Relaxed structures: La3GdPt4Bi4

A uniaxial stress strained La3GdPt4Bi4 along [001]. Positive strain is tensile. The atoms and the rest of the lattice relaxed, so that the only stress is the imposed one.

La3GdPt4Bi4 (P-43m), -0.75% uniaxial strain along [001], spin-polarized, relaxed in PBE:
{"group": "P-42m", "cell": {"a": 6.944, "c": 6.877}, "sites": [["Bi", "1b", 0.5, 0.5, 0.5], ["Bi", "1c", 0, 0, 0.5], ["Bi", "2e", 0, 0.5, 0], ["Gd", "1d", 0.5, 0.5, 0], ["La", "1a", 0, 0, 0], ["La", "2f", 0, 0.5, 0.5], ["Pt", "4n", 0.2554, 0.2554, 0.2446]]}

La3GdPt4Bi4 (P-43m), +0.75% uniaxial strain along [001], spin-polarized, relaxed in PBE:
{"group": "P-42m", "cell": {"a": 6.915, "c": 6.981}, "sites": [["Bi", "1b", 0.5, 0.5, 0.5], ["Bi", "1c", 0, 0, 0.5], ["Bi", "2e", 0, 0.5, 0], ["Gd", "1d", 0.5, 0.5, 0], ["La", "1a", 0, 0, 0], ["La", "2f", 0, 0.5, 0.5], ["Pt", "4n", 0.2555, 0.2555, 0.2445]]}

La3GdPt4Bi4 (P-43m), +1.5% uniaxial strain along [001], spin-polarized, relaxed in PBE:
{"group": "P-42m", "cell": {"a": 6.901, "c": 7.033}, "sites": [["Bi", "1b", 0.5, 0.5, 0.5], ["Bi", "1c", 0, 0, 0.5], ["Bi", "2e", 0, 0.5, 0], ["Gd", "1d", 0.5, 0.5, 0], ["La", "1a", 0, 0, 0], ["La", "2f", 0, 0.5, 0.5], ["Pt", "4n", 0.2555, 0.2555, 0.2445]]}

La3GdPt4Bi4 (P-43m), +1.5% uniaxial strain along [001], other dimensions held, spin-polarized, relaxed in PBE:
{"group": "P-42m", "cell": {"a": 6.929, "c": 7.033}, "sites": [["Bi", "1b", 0.5, 0.5, 0.5], ["Bi", "1c", 0, 0, 0.5], ["Bi", "2e", 0, 0.5, 0], ["Gd", "1d", 0.5, 0.5, 0], ["La", "1a", 0, 0, 0], ["La", "2f", 0, 0.5, 0.5], ["Pt", "4n", 0.2556, 0.2556, 0.2444]]}
